Relaxed structures: Zn3Se2Te

In Zn3Se2Te, every Zn atom was replaced by Mg or Cd. Each began in the structure of Zn3Se2Te, and the atoms and the lattice relaxed within its symmetry.

Zn3Se2Te (P3m1), relaxed in HSE06 (VASP):
{"group": "P3m1", "cell": {"a": 4.136, "c": 10.13}, "sites": [["Se", "1b", "1/3", "2/3", 0.5907], ["Se", "1c", "2/3", "1/3", 0.9104], ["Te", "1a", 0, 0, 0.2482], ["Zn", "1a", 0, 0, 0.9864], ["Zn", "1b", "1/3", "2/3", 0.348], ["Zn", "1c", "2/3", "1/3", 0.6663]]}

Zn3Se2Te (P3m1), relaxed in OFR2 (VASP):
{"group": "P3m1", "cell": {"a": 4.086, "c": 10.002}, "sites": [["Se", "1b", "1/3", "2/3", 0.5908], ["Se", "1c", "2/3", "1/3", 0.9107], ["Te", "1a", 0, 0, 0.248], ["Zn", "1a", 0, 0, 0.9865], ["Zn", "1b", "1/3", "2/3", 0.3476], ["Zn", "1c", "2/3", "1/3", 0.6664]]}

Zn3Se2Te (P3m1), relaxed in LDA (SIESTA):
{"group": "P3m1", "cell": {"a": 4.049, "c": 9.885}, "sites": [["Se", "1b", "1/3", "2/3", 0.5925], ["Se", "1c", "2/3", "1/3", 0.9107], ["Te", "1a", 0, 0, 0.2475], ["Zn", "1a", 0, 0, 0.9847], ["Zn", "1b", "1/3", "2/3", 0.3491], ["Zn", "1c", "2/3", "1/3", 0.6655]]}

Mg3Se2Te (P3m1), relaxed in HSE06 (VASP):
{"group": "P3m1", "cell": {"a": 4.319, "c": 10.614}, "sites": [["Mg", "1a", 0, 0, 0.9835], ["Mg", "1b", "1/3", "2/3", 0.3506], ["Mg", "1c", "2/3", "1/3", 0.6671], ["Se", "1b", "1/3", "2/3", 0.593], ["Se", "1c", "2/3", "1/3", 0.9097], ["Te", "1a", 0, 0, 0.2462]]}

Mg3Se2Te (P3m1), relaxed in OFR2 (VASP):
{"group": "P3m1", "cell": {"a": 4.287, "c": 10.534}, "sites": [["Mg", "1a", 0, 0, 0.9833], ["Mg", "1b", "1/3", "2/3", 0.3506], ["Mg", "1c", "2/3", "1/3", 0.6671], ["Se", "1b", "1/3", "2/3", 0.5933], ["Se", "1c", "2/3", "1/3", 0.9099], ["Te", "1a", 0, 0, 0.2458]]}

Mg3Se2Te (P3m1), relaxed in LDA (SIESTA):
{"group": "P3m1", "cell": {"a": 4.291, "c": 10.537}, "sites": [["Mg", "1a", 0, 0, 0.9842], ["Mg", "1b", "1/3", "2/3", 0.3497], ["Mg", "1c", "2/3", "1/3", 0.6669], ["Se", "1b", "1/3", "2/3", 0.5929], ["Se", "1c", "2/3", "1/3", 0.9102], ["Te", "1a", 0, 0, 0.2461]]}

Cd3Se2Te (P3m1), relaxed in HSE06 (VASP):
{"group": "P3m1", "cell": {"a": 4.444, "c": 10.893}, "sites": [["Cd", "1a", 0, 0, 0.9869], ["Cd", "1b", "1/3", "2/3", 0.3474], ["Cd", "1c", "2/3", "1/3", 0.6663], ["Se", "1b", "1/3", "2/3", 0.5911], ["Se", "1c", "2/3", "1/3", 0.9111], ["Te", "1a", 0, 0, 0.2472]]}

Cd3Se2Te (P3m1), relaxed in OFR2 (VASP):
{"group": "P3m1", "cell": {"a": 4.402, "c": 10.784}, "sites": [["Cd", "1a", 0, 0, 0.9866], ["Cd", "1b", "1/3", "2/3", 0.3477], ["Cd", "1c", "2/3", "1/3", 0.666], ["Se", "1b", "1/3", "2/3", 0.5916], ["Se", "1c", "2/3", "1/3", 0.9112], ["Te", "1a", 0, 0, 0.2469]]}

Cd3Se2Te (P3m1), relaxed in LDA (SIESTA):
{"group": "P3m1", "cell": {"a": 4.329, "c": 10.613}, "sites": [["Cd", "1a", 0, 0, 0.9854], ["Cd", "1b", "1/3", "2/3", 0.3489], ["Cd", "1c", "2/3", "1/3", 0.666], ["Se", "1b", "1/3", "2/3", 0.5924], ["Se", "1c", "2/3", "1/3", 0.9111], ["Te", "1a", 0, 0, 0.2462]]}
